Mo4Ir3Rh (I4/mmm)

This crystal was derived from MoIr (P4/mmm) by replacing 25% of the Ir by Rh in an ordered pattern.

r2SCAN: meta-GGA DFT (our DFT code), gave the structure
HSE06: hybrid DFT (our DFT code), relaxed for itself
PBEsol: plane-wave DFT (our DFT code), relaxed for itself
PET-OMAD-S: machine-learned potential, relaxed for itself

Computing times, on virtual CPUs of a shared AMD EPYC server
Method | k-points | One run
r2SCAN (our DFT code) | 10×10×10 | 96 s on 1 CPU
PBEsol (our DFT code) | 10×10×10 | 58 s on 1 CPU
revTPSS (VASP) | 10×10×10 | not given
HSE06 (our DFT code) | 8×8×8 | 59 s on 8 CPUs
PET-OMAD-S | n/a | under 1 s on 1 CPU
One run is the wall time to compute the 8-atom cell from scratch, at fixed geometry with those k-points, plus any analysis of its bands, orbitals and charges, which differs between methods.

HSE06 tends to make a metal's bands too wide and its moments too large, so a GGA is often nearer to measurement. The density of states is a broadened average over interpolated bands, and can be 20% or more from the value at the Fermi level itself. The k-mesh alone can make changes of about 3% in the density of states, so its trend here is hardly resolved.

{"space_group": "I4/mmm (No. 139)", "abc_angstrom": [5.492, 5.492, 7.791], "angles": [90, 90, 90], "sites": [["Mo", "8f", 0.25, 0.25, 0.25], ["Rh", "2b", 0, 0, 0.5], ["Ir", "4c", 0, 0.5, 0], ["Ir", "2a", 0, 0, 0]]}

Property | r2SCAN | HSE06 | PBEsol | PET-OMAD-S
Formation energy (eV/atom) | −0.287 | −0.314 | −0.287 | −0.266
Volume per atom (Å³) | 14.69 | 14.45 | 14.47 | 14.47
Bulk modulus (GPa) | n/a | n/a | 330 | 288
Density of states within 0.4 eV of E_F (states/eV per atom) | 0.56 | 0.41 | 0.62 | n/a
Shear modulus (GPa) | n/a | n/a | 189 | 161
Debye temperature from elasticity (K) | n/a | n/a | 478 | 441

It has no band gap in r2SCAN, and the states at the Fermi level are mainly Mo d and Ir d. It has none in HSE06 either.

At 0 K, r2SCAN finds no imaginary vibration at the zone centre. Its r2SCAN energy of mixing from MoIr and MoRh in the P4/mmm structure is −4 meV/atom.